Relaxed structures: BaCaSb

Films of BaCaSb with (100) faces were cut to different thicknesses. Each has the bulk's composition, and bare surfaces. Indices refer to the conventional cell of the ordered crystal (P4/nmm). The in-plane lattice was held at the bulk's, and all atoms relaxed.

BaCaSb (P4/nmm), relaxed in vdW-DF3-opt1 (Quantum ESPRESSO):
{"group": "P4/nmm", "origin": 2, "cell": {"a": 4.929, "c": 8.794}, "sites": [["Ba", "2c", 0.25, 0.25, 0.6377], ["Ca", "2a", 0.25, 0.75, 0], ["Sb", "2c", 0.25, 0.25, 0.231]]}

BaCaSb (P4/nmm), relaxed in r2SCAN+D3(BJ)+SOC (our DFT code):
{"group": "P4/nmm", "origin": 2, "cell": {"a": 4.952, "c": 8.91}, "sites": [["Ba", "2c", 0.25, 0.25, 0.6374], ["Ca", "2a", 0.25, 0.75, 0], ["Sb", "2c", 0.25, 0.25, 0.2326]]}

The (100) surface of BaCaSb (P4/nmm), 4.9 Å film, relaxed in r2SCAN (our DFT code):
6
Lattice="4.9958 0 0 0 8.9582 0 0 0 15.4644" pbc="T T F"
Ba 0 4.817 5.871
Ca 2.498 0.995 6.64
Sb 2.498 6.832 7.31
Sb 0 2.127 8.154
Ca 0 7.963 8.824
Ba 2.498 4.141 9.594

The (100) surface of BaCaSb (P4/nmm), 4.9 Å film, relaxed in PBEsol (our DFT code):
6
Lattice="4.9288 0 0 0 8.7955 0 0 0 15.4644" pbc="T T F"
Ba 0 4.754 5.924
Ca 2.464 0.972 6.644
Sb 2.464 6.694 7.319
Sb 0 2.102 8.146
Ca 0 7.823 8.821
Ba 2.464 4.041 9.54

The (100) surface of BaCaSb (P4/nmm), 4.9 Å film, relaxed in vdW-DF3-opt1 (Quantum ESPRESSO):
6
Lattice="4.9292 0 0 0 8.7933 0 0 0 15.4644" pbc="T T F"
Ba 0 4.735 5.88
Ca 2.465 0.974 6.63
Sb 2.465 6.693 7.324
Sb 0 2.1 8.14
Ca 0 7.819 8.834
Ba 2.465 4.058 9.584

The (100) surface of BaCaSb (P4/nmm), 4.9 Å film, relaxed in r2SCAN+D3(BJ)+SOC (our DFT code):
6
Lattice="4.9523 0 0 0 8.9107 0 0 0 15.4644" pbc="T T F"
Ba 0 4.791 5.853
Ca 2.476 0.986 6.616
Sb 2.476 6.788 7.312
Sb 0 2.122 8.153
Ca 0 7.924 8.849
Ba 2.476 4.12 9.612

The (100) surface of BaCaSb (P4/nmm), 7.4 Å film, relaxed in r2SCAN (our DFT code):
9
Lattice="4.9958 0 0 0 8.9582 0 0 0 17.9289" pbc="T T F"
Ca 2.498 0.275 5.854
Ba 0 5.624 6.407
Sb 0 2.023 6.644
Ba 2.498 3.117 8.964
Sb 2.498 6.857 8.964
Ca 0 8.856 8.964
Sb 0 2.023 11.285
Ba 0 5.624 11.522
Ca 2.498 0.275 12.074

The (100) surface of BaCaSb (P4/nmm), 7.4 Å film, relaxed in PBEsol (our DFT code):
9
Lattice="4.9288 0 0 0 8.7955 0 0 0 17.9289" pbc="T T F"
Ca 2.464 0.219 6.02
Ba 0 5.497 6.605
Sb 0 1.992 6.652
Ba 2.464 3.073 8.964
Sb 2.464 6.801 8.964
Ca 0 8.755 8.964
Sb 0 1.992 11.277
Ba 0 5.497 11.323
Ca 2.464 0.219 11.909

The (100) surface of BaCaSb (P4/nmm), 7.4 Å film, relaxed in vdW-DF3-opt1 (Quantum ESPRESSO):
9
Lattice="4.9292 0 0 0 8.7933 0 0 0 17.9289" pbc="T T F"
Ca 2.465 0.203 6.004
Sb 0 1.976 6.641
Ba 0 5.505 6.556
Ba 2.465 3.087 8.964
Sb 2.465 6.823 8.964
Ca 0 8.756 8.964
Sb 0 1.976 11.288
Ba 0 5.505 11.373
Ca 2.465 0.203 11.924

The (100) surface of BaCaSb (P4/nmm), 7.4 Å film, relaxed in r2SCAN+D3(BJ)+SOC (our DFT code):
9
Lattice="4.9523 0 0 0 8.9107 0 0 0 17.9289" pbc="T T F"
Ca 2.476 0.269 5.85
Ba 0 5.595 6.403
Sb 0 2.018 6.65
Ba 2.476 3.11 8.964
Sb 2.476 6.807 8.964
Ca 0 8.808 8.964
Sb 0 2.018 11.279
Ba 0 5.595 11.526
Ca 2.476 0.269 12.079

The (100) surface of BaCaSb (P4/nmm), 9.9 Å film, relaxed in r2SCAN (our DFT code) (doubtful):
12
Lattice="4.9958 0 0 0 8.9582 0 0 0 20.3933" pbc="T T F"
Ca 2.498 0.832 5.943
Ba 0 6.012 6.293
Sb 0 2.591 6.889
Ca 0 0.168 8.824
Sb 2.498 7.1 8.776
Ba 2.498 3.386 9.228
Ba 0 5.572 11.166
Sb 0 1.858 11.617
Ca 2.498 8.79 11.57
Sb 2.498 6.367 13.505
Ba 2.498 2.946 14.1
Ca 0 8.126 14.45

The (100) surface of BaCaSb (P4/nmm), 9.9 Å film, relaxed in PBEsol (our DFT code):
12
Lattice="4.9288 0 0 0 8.7955 0 0 0 20.3933" pbc="T T F"
Ca 2.464 0.779 6.208
Ba 0 5.875 6.392
Sb 0 2.558 7.007
Sb 2.464 6.972 8.683
Ca 0 0.184 8.922
Ba 2.464 3.34 9.332
Ba 0 5.455 11.061
Ca 2.464 8.612 11.472
Sb 0 1.824 11.71
Sb 2.464 6.238 13.386
Ba 2.464 2.92 14.001
Ca 0 8.017 14.186

The (100) surface of BaCaSb (P4/nmm), 9.9 Å film, relaxed in vdW-DF3-opt1 (Quantum ESPRESSO):
12
Lattice="4.9292 0 0 0 8.7933 0 0 0 20.3933" pbc="T T F"
Ca 2.465 0.73 6.169
Ba 0 5.857 6.36
Sb 0 2.504 6.956
Sb 2.465 6.98 8.691
Ca 0 0.177 8.921
Ba 2.465 3.329 9.301
Ba 0 5.465 11.092
Ca 2.465 8.616 11.473
Sb 0 1.813 11.703
Sb 2.465 6.289 13.437
Ba 2.465 2.937 14.034
Ca 0 8.063 14.224

The (100) surface of BaCaSb (P4/nmm), 9.9 Å film, relaxed in r2SCAN+D3(BJ)+SOC (our DFT code):
12
Lattice="4.9523 0 0 0 8.9107 0 0 0 20.3933" pbc="T T F"
Ca 2.476 0.827 5.976
Ba 0 5.983 6.297
Sb 0 2.588 6.918
Ca 0 0.173 8.841
Sb 2.476 7.061 8.765
Ba 2.476 3.381 9.255
Ba 0 5.53 11.138
Sb 0 1.849 11.629
Ca 2.476 8.738 11.552
Sb 2.476 6.323 13.475
Ba 2.476 2.928 14.097
Ca 0 8.084 14.417

The (100) surface of BaCaSb (P4/nmm), 12.3 Å film, relaxed in r2SCAN (our DFT code):
15
Lattice="4.9958 0 0 0 8.9582 0 0 0 22.8577" pbc="T T F"
Ca 2.498 0.629 5.725
Ba 0 5.748 6.264
Sb 0 2.317 6.747
Ca 0 8.806 8.676
Sb 2.498 6.75 8.82
Ba 2.498 3.125 9.11
Sb 0 1.606 11.429
Ba 0 5.589 11.429
Ca 2.498 8.563 11.429
Ba 2.498 3.125 13.748
Sb 2.498 6.75 14.038
Ca 0 8.806 14.182
Sb 0 2.317 16.11
Ba 0 5.748 16.594
Ca 2.498 0.629 17.133

The (100) surface of BaCaSb (P4/nmm), 12.3 Å film, relaxed in PBEsol (our DFT code):
15
Lattice="4.9288 0 0 0 8.7955 0 0 0 22.8577" pbc="T T F"
Ca 2.464 0.517 5.962
Ba 0 5.614 6.389
Sb 0 2.252 6.812
Sb 2.464 6.66 8.791
Ca 0 8.676 8.786
Ba 2.464 3.093 9.155
Sb 0 1.671 11.429
Ba 0 5.488 11.429
Ca 2.464 8.442 11.429
Ba 2.464 3.093 13.703
Sb 2.464 6.66 14.066
Ca 0 8.676 14.072
Sb 0 2.252 16.046
Ba 0 5.614 16.469
Ca 2.464 0.517 16.896

The (100) surface of BaCaSb (P4/nmm), 12.3 Å film, relaxed in vdW-DF3-opt1 (Quantum ESPRESSO):
15
Lattice="4.9292 0 0 0 8.7933 0 0 0 22.8577" pbc="T T F"
Ca 2.465 0.487 5.94
Ba 0 5.616 6.347
Sb 0 2.221 6.787
Sb 2.465 6.69 8.774
Ca 0 8.68 8.797
Ba 2.465 3.108 9.141
Sb 0 1.674 11.429
Ba 0 5.484 11.429
Ca 2.465 8.444 11.429
Ba 2.465 3.108 13.717
Sb 2.465 6.69 14.084
Ca 0 8.68 14.061
Sb 0 2.221 16.071
Ba 0 5.616 16.511
Ca 2.465 0.487 16.918

The (100) surface of BaCaSb (P4/nmm), 12.3 Å film, relaxed in r2SCAN+D3(BJ)+SOC (our DFT code):
15
Lattice="4.9523 0 0 0 8.9107 0 0 0 22.8577" pbc="T T F"
Ca 2.476 0.604 5.755
Ba 0 5.714 6.281
Sb 0 2.298 6.769
Ca 0 8.764 8.705
Sb 2.476 6.716 8.828
Ba 2.476 3.122 9.124
Sb 0 1.627 11.429
Ba 0 5.546 11.429
Ca 2.476 8.524 11.429
Ba 2.476 3.122 13.734
Sb 2.476 6.716 14.03
Ca 0 8.764 14.153
Sb 0 2.298 16.089
Ba 0 5.714 16.577
Ca 2.476 0.604 17.103
